Relaxed structures: Cs2Rh2NiS4

The Ni and Rh atoms of Cs2Rh2NiS4 were arranged in different patterns on the sites that they share. All patterns used one cell of 18 atoms with 6 of these sites, and the atoms and the lattice relaxed.

Cs2Rh2NiS4 (Fmmm), spin-polarized, relaxed in r2SCAN (VASP):
{"group": "Fmmm", "cell": {"a": 6.098, "b": 10.154, "c": 14.922}, "sites": [["Cs", "8i", 0, 0, 0.3374], ["Ni", "4a", 0, 0, 0], ["Rh", "8e", 0.25, 0.25, 0], ["S", "16m", 0, 0.1594, 0.101]]}

Cs2Rh2NiS4 (Cmme), relaxed in PBEsol (VASP):
{"group": "Cmme", "cell": {"a": 9.936, "b": 14.591, "c": 6.036}, "sites": [["Cs", "8m", 0, 0.0872, 0.2535], ["Ni", "4e", 0.25, 0.25, 0], ["Rh", "4f", 0.25, 0.25, 0.5], ["Rh", "4g", 0, 0.25, 0.7241], ["S", "16o", 0.1739, 0.1475, 0.7633]]}

Cs2Rh2NiS4 (Cm), relaxed in PBEsol (VASP):
{"group": "Cm", "cell": {"a": 10.074, "b": 14.648, "c": 5.966, "beta": 90.84}, "sites": [["Cs", "4b", 0.0006, 0.1604, 0.4987], ["Cs", "4b", 0.0007, 0.3386, 0.0014], ["Ni", "2a", 0.0073, 0, 0.0075], ["Ni", "2a", 0.2469, 0, 0.758], ["Rh", "2a", 0.2384, 0.5, 0.7533], ["Rh", "2a", 0.2391, 0.5, 0.237], ["Rh", "2a", 0.2599, 0, 0.2502], ["Rh", "2a", 0.4989, 0, 0.4822], ["S", "4b", 0.166, 0.3936, 0.493], ["S", "4b", 0.1671, 0.0998, 0.992], ["S", "4b", 0.326, 0.1014, 0.5232], ["S", "4b", 0.3444, 0.3997, 0.9976]]}

Cs2Rh2NiS4 (Cmcm), spin-polarized, relaxed in PBEsol (VASP):
{"group": "Cmcm", "cell": {"a": 14.757, "b": 10.057, "c": 5.895}, "sites": [["Cs", "8g", 0.1609, 0.2492, 0.25], ["Ni", "4a", 0, 0, 0], ["Rh", "4b", 0, 0.5, 0], ["Rh", "4c", 0, 0.2564, 0.75], ["S", "8g", 0.0976, 0.0747, 0.75], ["S", "8g", 0.108, 0.419, 0.75]]}
